Monoclinic TiSiC2 from first principles

The starting structure is that of SiC (R3m), with half of the Si replaced by Ti in one ordered arrangement.

How was it computed?
Structure relaxed by PBE in a DFT program. Also run on that structure: the hybrid B3LYP+D3(BJ).

Computing times, on virtual CPUs of a shared Intel Xeon (Granite Rapids) server
Method | k-points | One run
PBE | 6×4×6 | 3.3 min on 2 CPUs
r2SCAN | 6×4×6 | 5.3 min on 1 CPU
B3LYP+D3(BJ) | 3×2×3 | 11 min on 2 CPUs
One run is the wall time to compute the 28-atom cell from scratch, at fixed geometry with those k-points, plus any analysis of its bands, orbitals and charges, which differs between methods.

The formation energy's elemental references include diamond-cubic C.

What does the calculation predict?
Band gap (eV): PBE gives 0.99, B3LYP+D3(BJ) gives 2.15
Formation energy (eV/atom): PBE gives −0.140
Volume per atom (Å³): PBE gives 11.83

In PBE the gap is nearly direct; the conduction edge is mainly Ti d.

What is known of its stability?
At 0 K, PBE finds no imaginary vibration at the zone centre.

Where are the atoms?
The crystal is monoclinic (Cm). Its primitive cell in POSCAR format:
TiSiC2
1.0
-3.2091 0 0
0 -0.2561 5.6015
1.6045 18.4312 0.0008
C Si Ti
14 7 7
Direct
0.2317 0.0727 0.4635
0.377 0.1258 0.7539
0.5863 0.1671 0.1726
0.8087 0.2694 0.6174
0.0143 0.3331 0.0287
0.1581 0.3908 0.3162
0.4471 0.4654 0.8942
0.7337 0.5975 0.4673
0.873 0.6242 0.7461
0.0843 0.7052 0.1687
0.3085 0.7786 0.6169
0.5149 0.8343 0.0298
0.6639 0.8855 0.3279
0.9466 0.9943 0.8932
0.4294 0.1417 0.8588
0.8595 0.285 0.7189
0.9985 0.9981 0.997
0.359 0.7903 0.718
0.5673 0.8472 0.1346
0.7157 0.9127 0.4313
0.499 0.494 0.9979
0.2882 0.1001 0.5765
0.6414 0.2078 0.2829
0.0704 0.3501 0.1409
0.2141 0.4133 0.4281
0.7897 0.601 0.5795
0.9289 0.6424 0.8578
0.1407 0.7224 0.2814